Relaxed structures: InGaAsSb

Films of InGaAsSb with (110) faces were cut to different thicknesses. Each has the bulk's composition, and bare surfaces. Indices refer to the conventional cell of the ordered crystal (P4mm). The in-plane lattice was held at the bulk's, and all atoms relaxed.

InGaAsSb (P4mm), relaxed in r2SCAN (our DFT code):
{"group": "P4mm", "cell": {"a": 3.862, "c": 6.969}, "sites": [["As", "1b", 0.5, 0.5, 0.4135], ["Ga", "1a", 0, 0, 0.3451], ["In", "1a", 0, 0, 0.9552], ["Sb", "1b", 0.5, 0.5, 0.7862]]}

InGaAsSb (P4mm), relaxed in PBEsol (our DFT code):
{"group": "P4mm", "cell": {"a": 3.805, "c": 6.958}, "sites": [["As", "1b", 0.5, 0.5, 0.4046], ["Ga", "1a", 0, 0, 0.3536], ["In", "1a", 0, 0, 0.9632], ["Sb", "1b", 0.5, 0.5, 0.7786]]}

InGaAsSb (P4mm), relaxed in r2SCAN+SOC (our DFT code):
{"group": "P4mm", "cell": {"a": 3.862, "c": 6.964}, "sites": [["As", "1b", 0.5, 0.5, 0.4133], ["Ga", "1a", 0, 0, 0.3452], ["In", "1a", 0, 0, 0.9552], ["Sb", "1b", 0.5, 0.5, 0.7863]]}

InGaAsSb (P4mm), relaxed in LDA (CP2K):
{"group": "P4mm", "cell": {"a": 3.79, "c": 6.878}, "sites": [["As", "1b", 0.5, 0.5, 0.4058], ["Ga", "1a", 0, 0, 0.3505], ["In", "1a", 0, 0, 0.9609], ["Sb", "1b", 0.5, 0.5, 0.7827]]}

The (110) surface of InGaAsSb (P4mm), 8.1 Å film, relaxed in r2SCAN (our DFT code):
12
Lattice="6.9685 0 0 0 5.4609 0 0 0 18.3793" pbc="T T F"
In 0.444 2.73 6.349
Sb 1.417 0 6.36
As 4.009 0 6.702
Ga 4.742 2.73 6.8
In 0.244 0 9.19
Ga 4.523 0 9.19
Sb 1.366 2.73 9.19
As 4.003 2.73 9.19
Ga 4.742 2.73 11.58
As 4.009 0 11.678
Sb 1.417 0 12.019
In 0.444 2.73 12.031

The (110) surface of InGaAsSb (P4mm), 8.1 Å film, relaxed in PBEsol (our DFT code):
12
Lattice="6.9576 0 0 0 5.3807 0 0 0 18.3793" pbc="T T F"
In 0.44 2.69 6.346
Sb 1.429 0 6.416
As 4.027 0 6.699
Ga 4.733 2.69 6.798
In 0.202 0 9.19
Ga 4.488 0 9.19
Sb 1.359 2.69 9.19
As 4.001 2.69 9.19
Ga 4.733 2.69 11.582
As 4.027 0 11.681
Sb 1.429 0 11.964
In 0.44 2.69 12.034

The (110) surface of InGaAsSb (P4mm), 8.1 Å film, relaxed in r2SCAN+SOC (our DFT code):
12
Lattice="6.9638 0 0 0 5.4622 0 0 0 18.3793" pbc="T T F"
In 0.443 2.731 6.35
Sb 1.415 0 6.358
As 4.007 0 6.702
Ga 4.738 2.731 6.799
In 0.245 0 9.19
Ga 4.52 0 9.19
Sb 1.363 2.731 9.19
As 4.001 2.731 9.19
Ga 4.738 2.731 11.58
As 4.007 0 11.678
Sb 1.415 0 12.022
In 0.443 2.731 12.03

The (110) surface of InGaAsSb (P4mm), 8.1 Å film, relaxed in LDA (CP2K):
12
Lattice="6.8775 0 0 0 5.36 0 0 0 18.3793" pbc="T T F"
Sb 1.399 0 6.428
In 0.432 2.68 6.369
As 3.988 0 6.717
Ga 4.673 2.68 6.802
In 0.216 0 9.19
Ga 4.446 0 9.19
Sb 1.336 2.68 9.19
As 3.967 2.68 9.19
Ga 4.673 2.68 11.577
As 3.988 0 11.662
Sb 1.399 0 11.952
In 0.432 2.68 12.01

The (110) surface of InGaAsSb (P4mm), 10.8 Å film, relaxed in r2SCAN (our DFT code):
16
Lattice="6.9685 0 0 0 5.4609 0 0 0 21.0689" pbc="T T F"
Sb 1.454 0 6.125
In 0.384 2.73 6.462
As 4.024 0 6.624
Ga 4.619 2.73 6.921
In 0.343 0 8.862
Ga 4.625 0 9.091
Sb 1.418 2.73 9.379
As 4.039 2.73 9.451
As 4.039 0 11.618
Sb 1.418 0 11.69
Ga 4.625 2.73 11.978
In 0.343 2.73 12.207
Ga 4.619 0 14.148
As 4.024 2.73 14.445
In 0.384 0 14.607
Sb 1.454 2.73 14.944

The (110) surface of InGaAsSb (P4mm), 10.8 Å film, relaxed in PBEsol (our DFT code):
16
Lattice="6.9576 0 0 0 5.3807 0 0 0 21.0689" pbc="T T F"
Sb 1.47 0 6.111
In 0.359 2.69 6.54
As 4.044 0 6.592
Ga 4.567 2.69 6.936
In 0.328 0 8.811
Ga 4.611 0 9.057
Sb 1.433 2.69 9.454
As 4.061 2.69 9.483
Sb 1.433 0 11.615
As 4.061 0 11.586
Ga 4.611 2.69 12.012
In 0.328 2.69 12.258
Ga 4.567 0 14.133
In 0.359 0 14.529
As 4.044 2.69 14.477
Sb 1.47 2.69 14.958

The (110) surface of InGaAsSb (P4mm), 10.8 Å film, relaxed in r2SCAN+SOC (our DFT code):
16
Lattice="6.9638 0 0 0 5.4622 0 0 0 21.0689" pbc="T T F"
Sb 1.451 0 6.127
In 0.384 2.731 6.461
As 4.022 0 6.624
Ga 4.618 2.731 6.919
In 0.342 0 8.866
Ga 4.62 0 9.092
Sb 1.416 2.731 9.375
As 4.038 2.731 9.448
As 4.038 0 11.621
Sb 1.416 0 11.694
Ga 4.62 2.731 11.977
In 0.342 2.731 12.203
Ga 4.618 0 14.15
As 4.022 2.731 14.445
In 0.384 0 14.608
Sb 1.451 2.731 14.942

The (110) surface of InGaAsSb (P4mm), 10.8 Å film, relaxed in LDA (CP2K):
16
Lattice="6.8775 0 0 0 5.36 0 0 0 21.0689" pbc="T T F"
Sb 1.436 0 6.16
In 0.36 2.68 6.537
As 4.003 0 6.631
Ga 4.532 2.68 6.944
In 0.327 0 8.849
Ga 4.558 0 9.081
Sb 1.4 2.68 9.423
As 4.017 2.68 9.474
Sb 1.4 0 11.646
As 4.017 0 11.595
Ga 4.558 2.68 11.988
In 0.327 2.68 12.22
Ga 4.532 0 14.125
As 4.003 2.68 14.438
In 0.36 0 14.532
Sb 1.436 2.68 14.909

The (110) surface of InGaAsSb (P4mm), 13.4 Å film, relaxed in r2SCAN (our DFT code):
20
Lattice="6.9685 0 0 0 5.4609 0 0 0 23.7586" pbc="T T F"
Sb 1.454 0 6.046
In 0.372 2.73 6.379
As 4.004 0 6.658
Ga 4.623 2.73 6.859
In 0.335 0 8.819
Ga 4.579 0 9.17
Sb 1.464 2.73 9.222
As 4.066 2.73 9.372
Sb 1.462 0 11.879
As 4.054 0 11.879
In 0.325 2.73 11.879
Ga 4.63 2.73 11.879
As 4.066 2.73 14.386
Sb 1.464 2.73 14.536
Ga 4.579 0 14.588
In 0.335 0 14.94
Ga 4.623 2.73 16.9
As 4.004 0 17.101
In 0.372 2.73 17.38
Sb 1.454 0 17.713

The (110) surface of InGaAsSb (P4mm), 13.4 Å film, relaxed in PBEsol (our DFT code):
20
Lattice="6.9576 0 0 0 5.3807 0 0 0 23.7586" pbc="T T F"
Sb 1.479 0 6.07
In 0.345 2.69 6.462
As 4.033 0 6.651
Ga 4.563 2.69 6.853
In 0.299 0 8.8
Ga 4.547 0 9.175
Sb 1.507 2.69 9.261
As 4.114 2.69 9.387
Sb 1.479 0 11.879
As 4.069 0 11.879
In 0.279 2.69 11.879
Ga 4.58 2.69 11.879
As 4.114 2.69 14.371
Sb 1.507 2.69 14.498
Ga 4.547 0 14.583
In 0.299 0 14.959
Ga 4.563 2.69 16.905
As 4.033 0 17.107
In 0.345 2.69 17.297
Sb 1.479 0 17.689

The (110) surface of InGaAsSb (P4mm), 13.4 Å film, relaxed in r2SCAN+SOC (our DFT code):
20
Lattice="6.9638 0 0 0 5.4622 0 0 0 23.7586" pbc="T T F"
Sb 1.452 0 6.049
In 0.371 2.731 6.379
As 4.005 0 6.656
Ga 4.618 2.731 6.855
In 0.334 0 8.822
Ga 4.573 0 9.169
Sb 1.462 2.731 9.221
As 4.065 2.731 9.371
Sb 1.461 0 11.879
As 4.054 0 11.879
In 0.325 2.731 11.879
Ga 4.626 2.731 11.879
As 4.065 2.731 14.388
Sb 1.462 2.731 14.538
Ga 4.573 0 14.589
In 0.334 0 14.937
Ga 4.618 2.731 16.904
As 4.005 0 17.103
In 0.371 2.731 17.379
Sb 1.452 0 17.71

The (110) surface of InGaAsSb (P4mm), 13.4 Å film, relaxed in LDA (CP2K):
20
Lattice="6.8775 0 0 0 5.36 0 0 0 23.7586" pbc="T T F"
Sb 1.451 0 6.133
In 0.354 2.68 6.479
As 3.998 0 6.703
Ga 4.538 2.68 6.877
In 0.3 0 8.846
Ga 4.499 0 9.209
Sb 1.462 2.68 9.261
As 4.059 2.68 9.389
Sb 1.433 0 11.879
As 4.016 0 11.879
In 0.282 2.68 11.879
Ga 4.528 2.68 11.879
As 4.059 2.68 14.369
Ga 4.499 0 14.549
Sb 1.462 2.68 14.497
In 0.3 0 14.913
Ga 4.538 2.68 16.881
As 3.998 0 17.056
In 0.354 2.68 17.279
Sb 1.451 0 17.626

The (110) surface of InGaAsSb (P4mm), 16.1 Å film, relaxed in r2SCAN (our DFT code):
24
Lattice="6.9685 0 0 0 5.4609 0 0 0 26.4482" pbc="T T F"
Sb 1.471 0 6.001
In 0.41 2.73 6.312
As 3.999 0 6.735
Ga 4.696 2.73 6.922
In 0.324 0 8.752
Ga 4.6 0 9.229
Sb 1.444 2.73 9.161
As 4.061 2.73 9.383
Sb 1.421 0 11.773
As 4.016 0 11.864
In 0.324 2.73 11.875
Ga 4.592 2.73 11.973
Ga 4.592 0 14.475
In 0.324 0 14.574
As 4.016 2.73 14.584
Sb 1.421 2.73 14.675
As 4.061 0 17.066
Ga 4.6 2.73 17.219
Sb 1.444 0 17.287
In 0.324 2.73 17.696
Ga 4.696 0 19.526
As 3.999 2.73 19.713
In 0.41 0 20.136
Sb 1.471 2.73 20.447

The (110) surface of InGaAsSb (P4mm), 16.1 Å film, relaxed in PBEsol (our DFT code):
24
Lattice="6.9576 0 0 0 5.3807 0 0 0 26.4482" pbc="T T F"
Sb 1.546 0 5.859
In 0.42 2.69 6.288
As 4.049 0 6.699
Ga 4.698 2.69 6.899
In 0.291 0 8.565
Sb 1.546 2.69 9.077
Ga 4.567 0 9.207
As 4.171 2.69 9.391
In 0.13 2.69 11.531
As 4.024 0 11.852
Ga 4.418 2.69 12.013
Sb 1.448 0 12.23
Sb 1.448 2.69 14.218
Ga 4.418 0 14.435
As 4.024 2.69 14.596
In 0.13 0 14.918
As 4.171 0 17.057
Ga 4.567 2.69 17.241
Sb 1.546 0 17.372
In 0.291 2.69 17.884
Ga 4.698 0 19.549
As 4.049 2.69 19.749
In 0.42 0 20.16
Sb 1.546 2.69 20.589

The (110) surface of InGaAsSb (P4mm), 16.1 Å film, relaxed in r2SCAN+SOC (our DFT code):
24
Lattice="6.9638 0 0 0 5.4622 0 0 0 26.4482" pbc="T T F"
Sb 1.47 0 5.999
In 0.41 2.731 6.312
As 3.999 0 6.734
Ga 4.691 2.731 6.92
In 0.325 0 8.751
Ga 4.596 0 9.229
Sb 1.446 2.731 9.158
As 4.063 2.731 9.383
Sb 1.418 0 11.783
As 4.014 0 11.866
In 0.319 2.731 11.866
Ga 4.585 2.731 11.973
Ga 4.585 0 14.475
In 0.319 0 14.582
As 4.014 2.731 14.582
Sb 1.418 2.731 14.665
As 4.063 0 17.065
Ga 4.596 2.731 17.219
Sb 1.446 0 17.291
In 0.325 2.731 17.697
Ga 4.691 0 19.528
As 3.999 2.731 19.714
In 0.41 0 20.136
Sb 1.47 2.731 20.449

The (110) surface of InGaAsSb (P4mm), 16.1 Å film, relaxed in LDA (CP2K):
24
Lattice="6.8775 0 0 0 5.36 0 0 0 26.4482" pbc="T T F"
Sb 1.495 0 6.109
In 0.422 2.68 6.431
As 4.02 0 6.794
Ga 4.642 2.68 6.967
In 0.308 0 8.802
Ga 4.541 0 9.286
Sb 1.444 2.68 9.251
As 4.057 2.68 9.431
Sb 1.381 0 11.75
As 3.966 0 11.869
In 0.236 2.68 11.918
Ga 4.438 2.68 12.007
Ga 4.438 0 14.441
In 0.236 0 14.53
As 3.966 2.68 14.579
Sb 1.381 2.68 14.699
As 4.057 0 17.018
Sb 1.444 0 17.197
Ga 4.541 2.68 17.162
In 0.308 2.68 17.647
Ga 4.642 0 19.481
As 4.02 2.68 19.654
In 0.422 0 20.017
Sb 1.495 2.68 20.339
